Relaxed structures: Sc4C2Bi

In Sc4C2Bi, one Bi atom in 4 was replaced by Ge, Cd or Pb. All runs used one cell of 28 atoms, in which the atoms and the lattice relaxed.

Sc4C2Bi (R-3m), relaxed in r2SCAN:
{"group": "R-3m", "cell": {"a": 3.393, "c": 39.145}, "sites": [["Bi", "3a", 0, 0, 0], ["C", "6c", 0, 0, 0.4278], ["Sc", "6c", 0, 0, 0.1262], ["Sc", "6c", 0, 0, 0.2685]]}

Ge substituting for Bi in Sc4C2Bi (R-3m), 1 in 4, relaxed in r2SCAN:
{"group": "R-3m", "cell": {"a": 6.754, "c": 38.808}, "sites": [["Bi", "9e", 0, 0.5, 0], ["C", "6c", 0, 0, 0.4267], ["C", "18h", 0.0004, 0.5002, 0.5727], ["Ge", "3a", 0, 0, 0], ["Sc", "6c", 0, 0, 0.1255], ["Sc", "6c", 0, 0, 0.2696], ["Sc", "18h", 0.002, 0.501, 0.125], ["Sc", "18h", 0.0055, 0.5028, 0.7293]]}

Cd substituting for Bi in Sc4C2Bi (R-3m), 1 in 4, relaxed in r2SCAN:
{"group": "R-3m", "cell": {"a": 6.758, "c": 39.304}, "sites": [["Bi", "9e", 0, 0.5, 0], ["C", "6c", 0, 0, 0.4275], ["C", "18h", 0.0016, 0.5008, 0.4283], ["Cd", "3a", 0, 0, 0], ["Sc", "6c", 0, 0, 0.1258], ["Sc", "6c", 0, 0, 0.2689], ["Sc", "18h", 0.0009, 0.5005, 0.1255], ["Sc", "18h", 0.0053, 0.5026, 0.7307]]}

Pb substituting for Bi in Sc4C2Bi (R-3m), 1 in 4, relaxed in r2SCAN:
{"group": "R-3m", "cell": {"a": 6.775, "c": 39.249}, "sites": [["Bi", "9e", 0, 0.5, 0], ["C", "6c", 0, 0, 0.4278], ["C", "18h", 0.0003, 0.5001, 0.428], ["Pb", "3a", 0, 0, 0], ["Sc", "6c", 0, 0, 0.1261], ["Sc", "6c", 0, 0, 0.2686], ["Sc", "18h", 0.0002, 0.5001, 0.126], ["Sc", "18h", 0.0013, 0.5007, 0.7314]]}
